SrAg6F8 (R-3)

The starting structure is a calculated one from the Alexandria database (agm006046638).

We optimised the atoms and lattice with plane-wave PBEsol in our DFT code, keeping the symmetry. We then ran the hybrid HSE06 (VASP) and r2SCAN-L (VASP) on the result. For comparison we relaxed it with the machine-learned potential PET-MAD-S 1.6.

Computing times, on virtual CPUs of a shared AMD EPYC server
Method | k-points | One run
PBEsol (our DFT code) | 5×5×5 | 54 s on 1 CPU
r2SCAN-L (VASP) | 5×5×5 | not given
r2SCAN (our DFT code) | 5×5×5 | 48 s on 1 CPU
HSE06 (VASP) | 3×3×3 | not given
RS-DDH (VASP) | 3×3×3 | not given
PET-MAD-S 1.6 | n/a | under 1 s on 1 CPU
One run is the wall time to compute the 15-atom cell from scratch, at fixed geometry with those k-points, plus any analysis of its bands, orbitals and charges, which differs between methods. One run of RS-DDH (VASP) leaves out the run for its permittivity.

r2SCAN-L is an orbital-free form of r2SCAN, which takes the density's Laplacian in place of the kinetic energy density. r2SCAN-L typically makes a semiconductor's gap 0.8 eV too narrow.

data_SrAg6F8
_symmetry_space_group_name_H-M 'R-3'
_symmetry_Int_Tables_number 148
_cell_length_a 9.179
_cell_length_b 9.179
_cell_length_c 9.415
_cell_angle_alpha 90
_cell_angle_beta 90
_cell_angle_gamma 120
loop_
_atom_site_label
_atom_site_fract_x
_atom_site_fract_y
_atom_site_fract_z
F1 0 0 0.2663
F2 0.0342 0.2681 0.0979
Sr1 0 0 0
Ag1 0.2049 0.2139 0.3903

Sr has 8 F at 2.50 to 2.51 Å.

Property | Method and value
Band gap (eV) | PBEsol gives 0.66, HSE06 gives 2.30, r2SCAN-L gives 0.93
Formation energy (eV/atom) | PBEsol gives −1.449, PET-MAD-S 1.6 gives −1.740
Volume per atom (Å³) | PBEsol gives 15.26, PET-MAD-S 1.6 gives 15.60
Bulk modulus (GPa) | PBEsol gives 60, PET-MAD-S 1.6 gives 62
Harmonic-mean electron mass (m_e) | PBEsol gives 0.673, r2SCAN-L gives 0.705
Harmonic-mean hole mass (m_e) | PBEsol gives 4.19, r2SCAN-L gives 4.46
Shear modulus (GPa) | PBEsol gives 11, PET-MAD-S 1.6 gives 11

In PBEsol the gap is indirect; the valence edge is mainly Ag d and F p; the conduction edge is mainly Ag s and Ag d. The hybrid RS-DDH in the program VASP disagrees on the band gap, giving 3.30 eV.

At 0 K, PBEsol finds no imaginary vibration at the zone centre.